Relaxed structures: WMoSe2S2

In WMoSe2S2, one S atom in 12 (site 2 of 4) was replaced by As, Br or Bi. All runs used one cell of 36 atoms, in which the atoms and the lattice relaxed.

WMoSe2S2 (P3m1), relaxed in r2SCAN+rVV10:
{"group": "P3m1", "cell": {"a": 3.234, "c": 25.61}, "sites": [["Mo", "1a", 0, 0, 0.0043], ["Mo", "1a", 0, 0, 0.4958], ["S", "1a", 0, 0, 0.1942], ["S", "1a", 0, 0, 0.3146], ["S", "1b", "1/3", "2/3", 0.4358], ["S", "1b", "1/3", "2/3", 0.5559], ["Se", "1a", 0, 0, 0.6795], ["Se", "1a", 0, 0, 0.8115], ["Se", "1b", "1/3", "2/3", 0.0699], ["Se", "1b", "1/3", "2/3", 0.9386], ["W", "1b", "1/3", "2/3", 0.2544], ["W", "1b", "1/3", "2/3", 0.7455]]}

WMoSe2S2 (P3m1), relaxed in rVV10:
{"group": "P3m1", "cell": {"a": 3.281, "c": 25.631}, "sites": [["Mo", "1a", 0, 0, 0.0046], ["Mo", "1a", 0, 0, 0.4955], ["S", "1a", 0, 0, 0.1938], ["S", "1a", 0, 0, 0.3157], ["S", "1c", "2/3", "1/3", 0.4348], ["S", "1c", "2/3", "1/3", 0.5562], ["Se", "1a", 0, 0, 0.6779], ["Se", "1a", 0, 0, 0.8123], ["Se", "1c", "2/3", "1/3", 0.0715], ["Se", "1c", "2/3", "1/3", 0.9378], ["W", "1c", "2/3", "1/3", 0.2548], ["W", "1c", "2/3", "1/3", 0.7451]]}

As substituting for S (site 2 of 4) in WMoSe2S2 (P3m1), 1 in 12, relaxed in r2SCAN+rVV10:
{"group": "P31m", "cell": {"a": 5.624, "c": 25.411}, "sites": [["As", "1a", 0, 0, 0.4305], ["Mo", "3c", 0, 0.3333, 0.0042], ["Mo", "3c", 0, 0.3368, 0.4965], ["S", "1a", 0, 0, 0.555], ["S", "2b", "1/3", "2/3", 0.4367], ["S", "2b", "1/3", "2/3", 0.5568], ["S", "3c", 0, 0.3327, 0.3161], ["S", "3c", 0, 0.3336, 0.1951], ["Se", "1a", 0, 0, 0.0702], ["Se", "1a", 0, 0, 0.9382], ["Se", "2b", "1/3", "2/3", 0.0702], ["Se", "2b", "1/3", "2/3", 0.9382], ["Se", "3c", 0, 0.3332, 0.6781], ["Se", "3c", 0, 0.3334, 0.8106], ["W", "1a", 0, 0, 0.2556], ["W", "1a", 0, 0, 0.7444], ["W", "2b", "1/3", "2/3", 0.2557], ["W", "2b", "1/3", "2/3", 0.7443]]}

As substituting for S (site 2 of 4) in WMoSe2S2 (P3m1), 1 in 12, relaxed in rVV10:
{"group": "P31m", "cell": {"a": 5.705, "c": 25.502}, "sites": [["As", "1a", 0, 0, 0.4296], ["Mo", "3c", 0, 0.3333, 0.0044], ["Mo", "3c", 0, 0.3371, 0.4968], ["S", "1a", 0, 0, 0.5557], ["S", "2b", "1/3", "2/3", 0.4363], ["S", "2b", "1/3", "2/3", 0.5577], ["S", "3c", 0, 0.3327, 0.3163], ["S", "3c", 0, 0.3336, 0.1941], ["Se", "1a", 0, 0, 0.0714], ["Se", "1a", 0, 0, 0.9374], ["Se", "2b", "1/3", "2/3", 0.0714], ["Se", "2b", "1/3", "2/3", 0.9374], ["Se", "3c", 0, 0.3332, 0.677], ["Se", "3c", 0, 0.3334, 0.8117], ["W", "1a", 0, 0, 0.2551], ["W", "1a", 0, 0, 0.7444], ["W", "2b", "1/3", "2/3", 0.2553], ["W", "2b", "1/3", "2/3", 0.7443]]}

Br substituting for S (site 2 of 4) in WMoSe2S2 (P3m1), 1 in 12, spin-polarized, relaxed in r2SCAN+rVV10:
{"group": "P31m", "cell": {"a": 5.619, "c": 25.73}, "sites": [["Br", "1a", 0, 0, 0.4288], ["Mo", "3c", 0, 0.3334, 0.0038], ["Mo", "3c", 0, 0.3489, 0.4987], ["S", "1a", 0, 0, 0.5544], ["S", "2b", "1/3", "2/3", 0.4383], ["S", "2b", "1/3", "2/3", 0.5595], ["S", "3c", 0, 0.3334, 0.1927], ["S", "3c", 0, 0.3339, 0.3124], ["Se", "1a", 0, 0, 0.069], ["Se", "1a", 0, 0, 0.9385], ["Se", "2b", "1/3", "2/3", 0.069], ["Se", "2b", "1/3", "2/3", 0.9385], ["Se", "3c", 0, 0.333, 0.6809], ["Se", "3c", 0, 0.3335, 0.812], ["W", "1a", 0, 0, 0.2526], ["W", "1a", 0, 0, 0.7465], ["W", "2b", "1/3", "2/3", 0.2525], ["W", "2b", "1/3", "2/3", 0.7464]]}

Br substituting for S (site 2 of 4) in WMoSe2S2 (P3m1), 1 in 12, spin-polarized, relaxed in rVV10:
{"group": "P31m", "cell": {"a": 5.7, "c": 25.741}, "sites": [["Br", "1a", 0, 0, 0.4273], ["Mo", "3c", 0, 0.3334, 0.0041], ["Mo", "3c", 0, 0.349, 0.4986], ["S", "1a", 0, 0, 0.5548], ["S", "2b", "1/3", "2/3", 0.4374], ["S", "2b", "1/3", "2/3", 0.5602], ["S", "3c", 0, 0.3333, 0.1922], ["S", "3c", 0, 0.3341, 0.3134], ["Se", "1a", 0, 0, 0.0705], ["Se", "1a", 0, 0, 0.9377], ["Se", "2b", "1/3", "2/3", 0.0705], ["Se", "2b", "1/3", "2/3", 0.9377], ["Se", "3c", 0, 0.333, 0.6793], ["Se", "3c", 0, 0.3335, 0.8129], ["W", "1a", 0, 0, 0.2529], ["W", "1a", 0, 0, 0.7462], ["W", "2b", "1/3", "2/3", 0.2527], ["W", "2b", "1/3", "2/3", 0.7461]]}

Bi substituting for S (site 2 of 4) in WMoSe2S2 (P3m1), 1 in 12, spin-polarized, relaxed in r2SCAN+rVV10:
{"group": "P31m", "cell": {"a": 5.619, "c": 26.009}, "sites": [["Bi", "1a", 0, 0, 0.4233], ["Mo", "3c", 0, 0.3333, 0.0019], ["Mo", "3c", 0, 0.3415, 0.5055], ["S", "1a", 0, 0, 0.5606], ["S", "2b", "1/3", "2/3", 0.4461], ["S", "2b", "1/3", "2/3", 0.5651], ["S", "3c", 0, 0.3329, 0.1887], ["S", "3c", 0, 0.3345, 0.307], ["Se", "1a", 0, 0, 0.0664], ["Se", "1a", 0, 0, 0.9374], ["Se", "2b", "1/3", "2/3", 0.0664], ["Se", "2b", "1/3", "2/3", 0.9374], ["Se", "3c", 0, 0.333, 0.6829], ["Se", "3c", 0, 0.3334, 0.8125], ["W", "1a", 0, 0, 0.248], ["W", "1a", 0, 0, 0.7478], ["W", "2b", "1/3", "2/3", 0.2477], ["W", "2b", "1/3", "2/3", 0.7477]]}

Bi substituting for S (site 2 of 4) in WMoSe2S2 (P3m1), 1 in 12, spin-polarized, relaxed in rVV10:
{"group": "P31m", "cell": {"a": 5.702, "c": 26.059}, "sites": [["Bi", "1a", 0, 0, 0.4216], ["Mo", "3c", 0, 0.3334, 0.0023], ["Mo", "3c", 0, 0.3406, 0.5053], ["S", "1a", 0, 0, 0.561], ["S", "2b", "1/3", "2/3", 0.4454], ["S", "2b", "1/3", "2/3", 0.5653], ["S", "3c", 0, 0.333, 0.1882], ["S", "3c", 0, 0.3346, 0.308], ["Se", "1a", 0, 0, 0.0678], ["Se", "1a", 0, 0, 0.9366], ["Se", "2b", "1/3", "2/3", 0.0679], ["Se", "2b", "1/3", "2/3", 0.9366], ["Se", "3c", 0, 0.3329, 0.6814], ["Se", "3c", 0, 0.3335, 0.8134], ["W", "1a", 0, 0, 0.2483], ["W", "1a", 0, 0, 0.7475], ["W", "2b", "1/3", "2/3", 0.248], ["W", "2b", "1/3", "2/3", 0.7474]]}
